Relaxed structures: Ru4RhPt

In Ru4RhPt, every Pt atom was replaced by Al or Ag. Each began in the structure of Ru4RhPt, and the atoms and the lattice relaxed within its symmetry.

Ru4RhPt (P-6m2), relaxed in r2SCAN (our DFT code):
{"group": "P-6m2", "cell": {"a": 2.718, "c": 12.998}, "sites": [["Pt", "1d", "1/3", "2/3", 0.5], ["Rh", "1a", 0, 0, 0], ["Ru", "2g", 0, 0, 0.3244], ["Ru", "2h", "1/3", "2/3", 0.1672]]}

Ru4RhPt (P-6m2), relaxed in PBEsol (our DFT code):
{"group": "P-6m2", "cell": {"a": 2.705, "c": 12.936}, "sites": [["Pt", "1d", "1/3", "2/3", 0.5], ["Rh", "1a", 0, 0, 0], ["Ru", "2g", 0, 0, 0.325], ["Ru", "2h", "1/3", "2/3", 0.167]]}

Ru4RhPt (P-6m2), relaxed in LDA+SOC (VASP):
{"group": "P-6m2", "cell": {"a": 2.69, "c": 12.854}, "sites": [["Pt", "1d", "1/3", "2/3", 0.5], ["Rh", "1a", 0, 0, 0], ["Ru", "2g", 0, 0, 0.3247], ["Ru", "2h", "1/3", "2/3", 0.1669]]}

Ru4RhPt (P-6m2), relaxed in optPBE-vdW (VASP):
{"group": "P-6m2", "cell": {"a": 2.746, "c": 13.133}, "sites": [["Pt", "1d", "1/3", "2/3", 0.5], ["Rh", "1a", 0, 0, 0], ["Ru", "2g", 0, 0, 0.3245], ["Ru", "2h", "1/3", "2/3", 0.1671]]}

Ru4RhAl (P-6m2), relaxed in PBEsol (our DFT code):
{"group": "P-6m2", "cell": {"a": 2.722, "c": 12.58}, "sites": [["Al", "1d", "1/3", "2/3", 0.5], ["Rh", "1a", 0, 0, 0], ["Ru", "2g", 0, 0, 0.3341], ["Ru", "2h", "1/3", "2/3", 0.1694]]}

Ru4RhAg (P-6m2), relaxed in PBEsol (our DFT code):
{"group": "P-6m2", "cell": {"a": 2.704, "c": 13.183}, "sites": [["Ag", "1d", "1/3", "2/3", 0.5], ["Rh", "1a", 0, 0, 0], ["Ru", "2g", 0, 0, 0.3178], ["Ru", "2h", "1/3", "2/3", 0.1643]]}

Ru4RhAg (P-6m2), relaxed in LDA+SOC (VASP):
{"group": "P-6m2", "cell": {"a": 2.687, "c": 13.076}, "sites": [["Ag", "1d", "1/3", "2/3", 0.5], ["Rh", "1a", 0, 0, 0], ["Ru", "2g", 0, 0, 0.3184], ["Ru", "2h", "1/3", "2/3", 0.1645]]}

Ru4RhAg (P-6m2), relaxed in optPBE-vdW (VASP):
{"group": "P-6m2", "cell": {"a": 2.746, "c": 13.423}, "sites": [["Ag", "1d", "1/3", "2/3", 0.5], ["Rh", "1a", 0, 0, 0], ["Ru", "2g", 0, 0, 0.3166], ["Ru", "2h", "1/3", "2/3", 0.1639]]}
